Computed properties of RbKCa2P2 (P4mm)

The starting structure is a calculated one from the Open Quantum Materials Database.

Method
We optimised the atoms and lattice with plane-wave r2SCAN in VASP, keeping the symmetry. We then ran G0W0@HSE06 (VASP) on the result.

Computing times, on virtual CPUs of a shared Intel Xeon server
Method | k-points | One run
r2SCAN (VASP) | 5×5×4 | not given
rSCAN (GPAW) | 5×5×4 | 3.5 min on 2 CPUs
TASK (GPAW) | 5×5×4 | 2.2 min on 2 CPUs
DD-RSH-CAM (VASP) | 3×3×2 | not given
HSE06 (VASP) | 3×3×2 | not given
G0W0@HSE06 (VASP) | 2×2×2 | not given
evGW0@PBEsol (VASP) | 2×2×2 | not given
One run is the wall time to compute the 6-atom cell from scratch, at fixed geometry with those k-points, plus any analysis of its bands, orbitals and charges, which differs between methods. One run of DD-RSH-CAM (VASP) leaves out the run for its permittivity. Semilocal runs correct the energies, forces and stresses of HSE06 (VASP) for a coarse k-mesh, and a single run's time leaves them out.

The G0W0@HSE06 gap is rough, as its basis and k-mesh aren't fully converged. The formation energy's elemental references include orthorhombic P. A mobility here is the drift mobility that phonons alone allow, with no impurities, defects or alloy disorder; a Hall mobility can be 0.6 to 2 times that. It is from the Boltzmann equation at the r2SCAN geometry, with bands fitted to a separate HSE06 run and spin–orbit coupling added. The phonons and couplings are PBEsol's, as the program for them takes no meta-GGA. The phonons are adjusted to match the speeds of sound and zone-centre vibrations of r2SCAN (VASP), and PBEsol's permittivity is lowered by a rule tuned to measured ones. In tests with r2SCAN the mobility was 0.7 to 1.2 times the highest measured one for the purest crystals (Si, Ge, GaAs and InP). Across 33 crystals this ratio was typically 1.3, as it was with PBEsol, and between 0.8 and 5 in four cases out of five. A change of under about 10% can be numerical.

Structure
The crystal is tetragonal, P4mm (No. 99), with a = 5.039 Å, c = 7.617 Å. Its sites are P 1a (0, 0, 0.440), 1b (1/2, 1/2, 0.809); K 1b (1/2, 1/2, 0.245); Ca 2c (0, 1/2, 0.623); Rb 1a (0, 0, 0.000).

Stability
At 0 K, r2SCAN finds no imaginary vibration at the zone centre, though the machine-learned potential PET-OMat-S finds a vibration that is very soft or unstable.

Properties
Property | Method and value
Band gap (eV) | r2SCAN gives 2.04, G0W0@HSE06 gives 2.77
Formation energy (eV/atom) | r2SCAN gives −0.958
Volume per atom (Å³) | r2SCAN gives 32.23
Electron mobility at 300 K (mean over directions), in cm²/(V s) | r2SCAN gives 82.4

In r2SCAN the gap is indirect; the valence edge is mainly P p. The self-consistent evGW0@PBEsol in the program VASP gives a band gap of 2.52 eV.